Relaxed structures: Ga4Te3Se

Hydrostatic pressure was applied to Ga4Te3Se. The atoms and the lattice relaxed at each pressure.

Ga4Te3Se (P3m1), relaxed in optPBE-vdW (VASP):
{"group": "P3m1", "cell": {"a": 4.086, "c": 17.07}, "sites": [["Ga", "1a", 0, 0, 0.6813], ["Ga", "1a", 0, 0, 0.8261], ["Ga", "1c", "2/3", "1/3", 0.1701], ["Ga", "1c", "2/3", "1/3", 0.3156], ["Se", "1a", 0, 0, 0.1075], ["Te", "1a", 0, 0, 0.3922], ["Te", "1c", "2/3", "1/3", 0.6043], ["Te", "1c", "2/3", "1/3", 0.9028]]}

Ga4Te3Se (P3m1), relaxed in HSE06+D3(BJ) (our DFT code):
{"group": "P3m1", "cell": {"a": 3.956, "c": 16.231}, "sites": [["Ga", "1a", 0, 0, 0.679], ["Ga", "1a", 0, 0, 0.8279], ["Ga", "1c", "2/3", "1/3", 0.1682], ["Ga", "1c", "2/3", "1/3", 0.3178], ["Se", "1a", 0, 0, 0.1034], ["Te", "1a", 0, 0, 0.3972], ["Te", "1c", "2/3", "1/3", 0.5992], ["Te", "1c", "2/3", "1/3", 0.9073]]}

Ga4Te3Se (P3m1), at 1.5 GPa, relaxed in r2SCAN+D3(BJ) (our DFT code):
{"group": "P3m1", "cell": {"a": 3.958, "c": 16.248}, "sites": [["Ga", "1a", 0, 0, 0.6801], ["Ga", "1a", 0, 0, 0.828], ["Ga", "1c", "2/3", "1/3", 0.1682], ["Ga", "1c", "2/3", "1/3", 0.3167], ["Se", "1a", 0, 0, 0.1035], ["Te", "1a", 0, 0, 0.396], ["Te", "1c", "2/3", "1/3", 0.6004], ["Te", "1c", "2/3", "1/3", 0.9073]]}

Ga4Te3Se (P3m1), at 1.5 GPa, relaxed in rVV10 (our DFT code):
{"group": "P3m1", "cell": {"a": 4.047, "c": 16.26}, "sites": [["Ga", "1a", 0, 0, 0.6787], ["Ga", "1a", 0, 0, 0.8294], ["Ga", "1c", "2/3", "1/3", 0.1667], ["Ga", "1c", "2/3", "1/3", 0.318], ["Se", "1a", 0, 0, 0.1008], ["Te", "1a", 0, 0, 0.3988], ["Te", "1c", "2/3", "1/3", 0.5975], ["Te", "1c", "2/3", "1/3", 0.91]]}

Ga4Te3Se (P3m1), at 1.5 GPa, relaxed in HSE06+D3(BJ) (our DFT code):
{"group": "P3m1", "cell": {"a": 3.918, "c": 15.894}, "sites": [["Ga", "1a", 0, 0, 0.6781], ["Ga", "1a", 0, 0, 0.8291], ["Ga", "1c", "2/3", "1/3", 0.1669], ["Ga", "1c", "2/3", "1/3", 0.3185], ["Se", "1a", 0, 0, 0.1004], ["Te", "1a", 0, 0, 0.4002], ["Te", "1c", "2/3", "1/3", 0.5963], ["Te", "1c", "2/3", "1/3", 0.9105]]}

Ga4Te3Se (P3m1), at 3 GPa, relaxed in r2SCAN+D3(BJ) (our DFT code):
{"group": "P3m1", "cell": {"a": 3.923, "c": 15.96}, "sites": [["Ga", "1a", 0, 0, 0.6793], ["Ga", "1a", 0, 0, 0.8288], ["Ga", "1c", "2/3", "1/3", 0.1672], ["Ga", "1c", "2/3", "1/3", 0.3174], ["Se", "1a", 0, 0, 0.1011], ["Te", "1a", 0, 0, 0.3985], ["Te", "1c", "2/3", "1/3", 0.5978], ["Te", "1c", "2/3", "1/3", 0.9098]]}

Ga4Te3Se (P3m1), at 3 GPa, relaxed in rVV10 (our DFT code):
{"group": "P3m1", "cell": {"a": 4.002, "c": 16.002}, "sites": [["Ga", "1a", 0, 0, 0.6782], ["Ga", "1a", 0, 0, 0.8302], ["Ga", "1c", "2/3", "1/3", 0.166], ["Ga", "1c", "2/3", "1/3", 0.3185], ["Se", "1a", 0, 0, 0.0982], ["Te", "1a", 0, 0, 0.401], ["Te", "1c", "2/3", "1/3", 0.5953], ["Te", "1c", "2/3", "1/3", 0.9125]]}

Ga4Te3Se (P3m1), at 3 GPa, relaxed in HSE06+D3(BJ) (our DFT code):
{"group": "P3m1", "cell": {"a": 3.883, "c": 15.677}, "sites": [["Ga", "1a", 0, 0, 0.6777], ["Ga", "1a", 0, 0, 0.8297], ["Ga", "1c", "2/3", "1/3", 0.1662], ["Ga", "1c", "2/3", "1/3", 0.3189], ["Se", "1a", 0, 0, 0.0985], ["Te", "1a", 0, 0, 0.4021], ["Te", "1c", "2/3", "1/3", 0.5943], ["Te", "1c", "2/3", "1/3", 0.9126]]}

Ga4Te3Se (P3m1), at 4.5 GPa, relaxed in r2SCAN+D3(BJ) (our DFT code):
{"group": "P3m1", "cell": {"a": 3.891, "c": 15.754}, "sites": [["Ga", "1a", 0, 0, 0.6788], ["Ga", "1a", 0, 0, 0.8293], ["Ga", "1c", "2/3", "1/3", 0.1667], ["Ga", "1c", "2/3", "1/3", 0.3178], ["Se", "1a", 0, 0, 0.0994], ["Te", "1a", 0, 0, 0.4003], ["Te", "1c", "2/3", "1/3", 0.596], ["Te", "1c", "2/3", "1/3", 0.9117]]}

Ga4Te3Se (P3m1), at 4.5 GPa, relaxed in rVV10 (our DFT code):
{"group": "P3m1", "cell": {"a": 3.965, "c": 15.822}, "sites": [["Ga", "1a", 0, 0, 0.6779], ["Ga", "1a", 0, 0, 0.8305], ["Ga", "1c", "2/3", "1/3", 0.1656], ["Ga", "1c", "2/3", "1/3", 0.3188], ["Se", "1a", 0, 0, 0.0968], ["Te", "1a", 0, 0, 0.4026], ["Te", "1c", "2/3", "1/3", 0.5938], ["Te", "1c", "2/3", "1/3", 0.914]]}

Ga4Te3Se (P3m1), at 4.5 GPa, relaxed in HSE06+D3(BJ) (our DFT code):
{"group": "P3m1", "cell": {"a": 3.852, "c": 15.518}, "sites": [["Ga", "1a", 0, 0, 0.6774], ["Ga", "1a", 0, 0, 0.8301], ["Ga", "1c", "2/3", "1/3", 0.1658], ["Ga", "1c", "2/3", "1/3", 0.3192], ["Se", "1a", 0, 0, 0.0971], ["Te", "1a", 0, 0, 0.4035], ["Te", "1c", "2/3", "1/3", 0.5928], ["Te", "1c", "2/3", "1/3", 0.9142]]}

Ga4Te3Se (P3m1), at 6 GPa, relaxed in r2SCAN+D3(BJ) (our DFT code):
{"group": "P3m1", "cell": {"a": 3.861, "c": 15.595}, "sites": [["Ga", "1a", 0, 0, 0.6785], ["Ga", "1a", 0, 0, 0.8297], ["Ga", "1c", "2/3", "1/3", 0.1663], ["Ga", "1c", "2/3", "1/3", 0.3181], ["Se", "1a", 0, 0, 0.0981], ["Te", "1a", 0, 0, 0.4017], ["Te", "1c", "2/3", "1/3", 0.5945], ["Te", "1c", "2/3", "1/3", 0.9131]]}

Ga4Te3Se (P3m1), at 6 GPa, relaxed in rVV10 (our DFT code):
{"group": "P3m1", "cell": {"a": 3.93, "c": 15.679}, "sites": [["Ga", "1a", 0, 0, 0.6778], ["Ga", "1a", 0, 0, 0.8306], ["Ga", "1c", "2/3", "1/3", 0.1654], ["Ga", "1c", "2/3", "1/3", 0.3189], ["Se", "1a", 0, 0, 0.0956], ["Te", "1a", 0, 0, 0.4038], ["Te", "1c", "2/3", "1/3", 0.5925], ["Te", "1c", "2/3", "1/3", 0.9153]]}

Ga4Te3Se (P3m1), at 6 GPa, relaxed in LDA (GPAW):
{"group": "P3m1", "cell": {"a": 3.819, "c": 15.305}, "sites": [["Ga", "1a", 0, 0, 0.6774], ["Ga", "1a", 0, 0, 0.8306], ["Ga", "1c", "2/3", "1/3", 0.1655], ["Ga", "1c", "2/3", "1/3", 0.3193], ["Se", "1a", 0, 0, 0.0943], ["Te", "1a", 0, 0, 0.4055], ["Te", "1c", "2/3", "1/3", 0.5909], ["Te", "1c", "2/3", "1/3", 0.9165]]}

Ga4Te3Se (P3m1), at 6 GPa, relaxed in optPBE-vdW (VASP):
{"group": "P3m1", "cell": {"a": 3.919, "c": 15.763}, "sites": [["Ga", "1a", 0, 0, 0.6781], ["Ga", "1a", 0, 0, 0.83], ["Ga", "1c", "2/3", "1/3", 0.1661], ["Ga", "1c", "2/3", "1/3", 0.3186], ["Se", "1a", 0, 0, 0.0965], ["Te", "1a", 0, 0, 0.4033], ["Te", "1c", "2/3", "1/3", 0.5931], ["Te", "1c", "2/3", "1/3", 0.9144]]}

Ga4Te3Se (P3m1), at 6 GPa, relaxed in HSE06+D3(BJ) (our DFT code):
{"group": "P3m1", "cell": {"a": 3.822, "c": 15.392}, "sites": [["Ga", "1a", 0, 0, 0.6773], ["Ga", "1a", 0, 0, 0.8303], ["Ga", "1c", "2/3", "1/3", 0.1655], ["Ga", "1c", "2/3", "1/3", 0.3193], ["Se", "1a", 0, 0, 0.0959], ["Te", "1a", 0, 0, 0.4047], ["Te", "1c", "2/3", "1/3", 0.5916], ["Te", "1c", "2/3", "1/3", 0.9155]]}
